Relaxed structures: SrO

A uniaxial stress strained SrO along [110]. Positive strain is tensile. The atoms and the rest of the lattice relaxed, so that the only stress is the imposed one.

SrO (Fm-3m), relaxed in SG4 (VASP):
{"group": "Fm-3m", "cell": {"a": 5.14}, "sites": [["O", "4b", 0, 0, 0.5], ["Sr", "4a", 0, 0, 0]]}

SrO (Fm-3m), -0.5% uniaxial strain along [110], relaxed in r2SCAN (VASP):
{"group": "Immm", "cell": {"a": 3.637, "b": 3.661, "c": 5.174}, "sites": [["O", "2c", 0, 0, 0.5], ["Sr", "2a", 0, 0, 0]]}

SrO (Fm-3m), -0.5% uniaxial strain along [110], relaxed in PBEsol (Quantum ESPRESSO):
{"group": "Immm", "cell": {"a": 3.604, "b": 3.628, "c": 5.128}, "sites": [["O", "2c", 0, 0, 0.5], ["Sr", "2a", 0, 0, 0]]}

SrO (Fm-3m), -0.5% uniaxial strain along [110], relaxed in SG4 (VASP):
{"group": "Immm", "cell": {"a": 3.616, "b": 3.64, "c": 5.145}, "sites": [["O", "2c", 0, 0, 0.5], ["Sr", "2a", 0, 0, 0]]}

SrO (Fm-3m), -0.5% uniaxial strain along [110], relaxed in LDA (VASP):
{"group": "Immm", "cell": {"a": 3.573, "b": 3.598, "c": 5.083}, "sites": [["O", "2c", 0, 0, 0.5], ["Sr", "2a", 0, 0, 0]]}

SrO (Fm-3m), +0.5% uniaxial strain along [110], relaxed in r2SCAN (VASP):
{"group": "Immm", "cell": {"a": 3.65, "b": 3.674, "c": 5.165}, "sites": [["O", "2c", 0, 0, 0.5], ["Sr", "2a", 0, 0, 0]]}

SrO (Fm-3m), +0.5% uniaxial strain along [110], relaxed in PBEsol (Quantum ESPRESSO):
{"group": "Immm", "cell": {"a": 3.617, "b": 3.641, "c": 5.118}, "sites": [["O", "2c", 0, 0, 0.5], ["Sr", "2a", 0, 0, 0]]}

SrO (Fm-3m), +0.5% uniaxial strain along [110], relaxed in SG4 (VASP):
{"group": "Immm", "cell": {"a": 3.629, "b": 3.653, "c": 5.135}, "sites": [["O", "2c", 0, 0, 0.5], ["Sr", "2a", 0, 0, 0]]}

SrO (Fm-3m), +0.5% uniaxial strain along [110], relaxed in LDA (VASP):
{"group": "Immm", "cell": {"a": 3.585, "b": 3.609, "c": 5.075}, "sites": [["O", "2c", 0, 0, 0.5], ["Sr", "2a", 0, 0, 0]]}

SrO (Fm-3m), +1% uniaxial strain along [110], relaxed in r2SCAN (VASP):
{"group": "Immm", "cell": {"a": 3.644, "b": 3.692, "c": 5.16}, "sites": [["O", "2c", 0, 0, 0.5], ["Sr", "2a", 0, 0, 0]]}

SrO (Fm-3m), +1% uniaxial strain along [110], relaxed in PBEsol (Quantum ESPRESSO):
{"group": "Immm", "cell": {"a": 3.612, "b": 3.659, "c": 5.113}, "sites": [["O", "2c", 0, 0, 0.5], ["Sr", "2a", 0, 0, 0]]}

SrO (Fm-3m), +1% uniaxial strain along [110], relaxed in SG4 (VASP):
{"group": "Immm", "cell": {"a": 3.624, "b": 3.671, "c": 5.13}, "sites": [["O", "2c", 0, 0, 0.5], ["Sr", "2a", 0, 0, 0]]}

SrO (Fm-3m), +1% uniaxial strain along [110], relaxed in LDA (VASP):
{"group": "Immm", "cell": {"a": 3.579, "b": 3.627, "c": 5.071}, "sites": [["O", "2c", 0, 0, 0.5], ["Sr", "2a", 0, 0, 0]]}

SrO (Fm-3m), +1% uniaxial strain along [110], other dimensions held, relaxed in r2SCAN (VASP):
{"group": "Immm", "cell": {"a": 3.656, "b": 3.692, "c": 5.17}, "sites": [["O", "2c", 0, 0, 0.5], ["Sr", "2a", 0, 0, 0]]}

SrO (Fm-3m), +1% uniaxial strain along [110], other dimensions held, relaxed in PBEsol (Quantum ESPRESSO):
{"group": "Immm", "cell": {"a": 3.623, "b": 3.659, "c": 5.123}, "sites": [["O", "2c", 0, 0, 0.5], ["Sr", "2a", 0, 0, 0]]}

SrO (Fm-3m), +1% uniaxial strain along [110], other dimensions held, relaxed in SG4 (VASP):
{"group": "Immm", "cell": {"a": 3.635, "b": 3.671, "c": 5.14}, "sites": [["O", "2c", 0, 0, 0.5], ["Sr", "2a", 0, 0, 0]]}

SrO (Fm-3m), +1% uniaxial strain along [110], other dimensions held, relaxed in LDA (VASP):
{"group": "Immm", "cell": {"a": 3.591, "b": 3.627, "c": 5.079}, "sites": [["O", "2c", 0, 0, 0.5], ["Sr", "2a", 0, 0, 0]]}
